Relaxed structures: TaMoSe3Te

One point defect at a time was put into TaMoSe3Te: Mo-on-Se antisite (site 2 of 3); Te-on-Se antisite (site 3 of 3); Cu interstitial. The perfect cell has 24 atoms. Its lattice was held, and the atoms relaxed.

A neutral Mo-on-Se antisite (site 2 of 3) in TaMoSe3Te (P3m1), 24-atom cell, relaxed in rev-vdW-DF2 (VASP):
{"group": "P3m1", "cell": {"a": 6.862, "c": 13.24}, "sites": [["Mo", "1a", 0, 0, 0.407], ["Mo", "1a", 0, 0, 0.7403], ["Mo", "3d", 0.0014, 0.5007, 0.7387], ["Se", "1b", "1/3", "2/3", 0.6154], ["Se", "1b", "1/3", "2/3", 0.8634], ["Se", "3d", 0.0022, 0.5011, 0.3922], ["Se", "3d", 0.3304, 0.1652, 0.6152], ["Se", "3d", 0.3349, 0.1674, 0.8627], ["Ta", "1b", "1/3", "2/3", 0.2634], ["Ta", "3d", 0.3038, 0.1519, 0.2705], ["Te", "1a", 0, 0, 0.1057], ["Te", "3d", 0.5002, 0.0004, 0.1223]]}

A neutral Te-on-Se antisite (site 3 of 3) in TaMoSe3Te (P3m1), 24-atom cell, relaxed in rev-vdW-DF2 (VASP):
{"group": "P3m1", "cell": {"a": 6.862, "c": 13.24}, "sites": [["Mo", "1c", "2/3", "1/3", 0.7471], ["Mo", "3d", 0.1692, 0.3384, 0.7478], ["Se", "1a", 0, 0, 0.8682], ["Se", "1c", "2/3", "1/3", 0.3916], ["Se", "3d", 0.0004, 0.5002, 0.6239], ["Se", "3d", 0.1681, 0.3363, 0.3846], ["Se", "3d", 0.5007, 0.0013, 0.8715], ["Ta", "1a", 0, 0, 0.2624], ["Ta", "3d", 0.5061, 0.0122, 0.2616], ["Te", "1a", 0, 0, 0.6083], ["Te", "1c", "2/3", "1/3", 0.1089], ["Te", "3d", 0.1667, 0.3333, 0.1153]]}

A neutral Cu interstitial in TaMoSe3Te (P3m1), 24-atom cell, relaxed in rev-vdW-DF2 (VASP):
{"group": "P3m1", "cell": {"a": 6.862, "c": 13.24}, "sites": [["Cu", "1a", 0, 0, 0.9497], ["Mo", "1a", 0, 0, 0.7391], ["Mo", "3d", 0.0046, 0.5023, 0.7348], ["Se", "1a", 0, 0, 0.3806], ["Se", "1b", "1/3", "2/3", 0.6103], ["Se", "1b", "1/3", "2/3", 0.8599], ["Se", "3d", 0.0062, 0.5031, 0.3919], ["Se", "3d", 0.3294, 0.1647, 0.613], ["Se", "3d", 0.3489, 0.1745, 0.86], ["Ta", "1b", "1/3", "2/3", 0.2622], ["Ta", "3d", 0.3578, 0.1789, 0.2654], ["Te", "1a", 0, 0, 0.1342], ["Te", "3d", 0.5001, 0.0003, 0.1134]]}
